Relaxed structures: SiC

A uniaxial stress strained SiC along [1-100]. Positive strain is tensile. The atoms and the rest of the lattice relaxed, so that the only stress is the imposed one.

SiC (P63mc), +0.8% uniaxial strain along [1-100], relaxed in PBEsol (GPAW):
{"group": "Cmc2_1", "cell": {"a": 3.078, "b": 5.383, "c": 10.087}, "sites": [["C", "4a", 0, 0, 0.9996], ["C", "4a", 0, 0.3318, 0.2503], ["Si", "4a", 0, 0.0007, 0.812], ["Si", "4a", 0, 0.3325, 0.0621]]}

SiC (P63mc), +1.6% uniaxial strain along [1-100], relaxed in PBEsol (GPAW):
{"group": "Cmc2_1", "cell": {"a": 3.073, "b": 5.426, "c": 10.08}, "sites": [["C", "4a", 0, 0, 0.9997], ["C", "4a", 0, 0.3303, 0.2504], ["Si", "4a", 0, 0.0013, 0.8119], ["Si", "4a", 0, 0.3317, 0.062]]}

SiC (P63mc), +2.4% uniaxial strain along [1-100], relaxed in PBEsol (GPAW):
{"group": "Cmc2_1", "cell": {"a": 3.069, "b": 5.469, "c": 10.072}, "sites": [["C", "4a", 0, 0, 0.9998], ["C", "4a", 0, 0.329, 0.2505], ["Si", "4a", 0, 0.0019, 0.8118], ["Si", "4a", 0, 0.331, 0.0619]]}

SiC (P63mc), +2.4% uniaxial strain along [1-100], relaxed in PBE (VASP):
{"group": "Cmc2_1", "cell": {"a": 3.08, "b": 5.487, "c": 10.109}, "sites": [["C", "4a", 0, 0, 0.9998], ["C", "4a", 0, 0.3292, 0.2505], ["Si", "4a", 0, 0.0019, 0.8118], ["Si", "4a", 0, 0.3312, 0.0619]]}

SiC (P63mc), +2.4% uniaxial strain along [1-100], other dimensions held, relaxed in PBEsol (GPAW):
{"group": "Cmc2_1", "cell": {"a": 3.083, "b": 5.469, "c": 10.094}, "sites": [["C", "4a", 0, 0, 0.9998], ["C", "4a", 0, 0.3297, 0.2505], ["Si", "4a", 0, 0.0016, 0.8118], ["Si", "4a", 0, 0.3314, 0.0619]]}
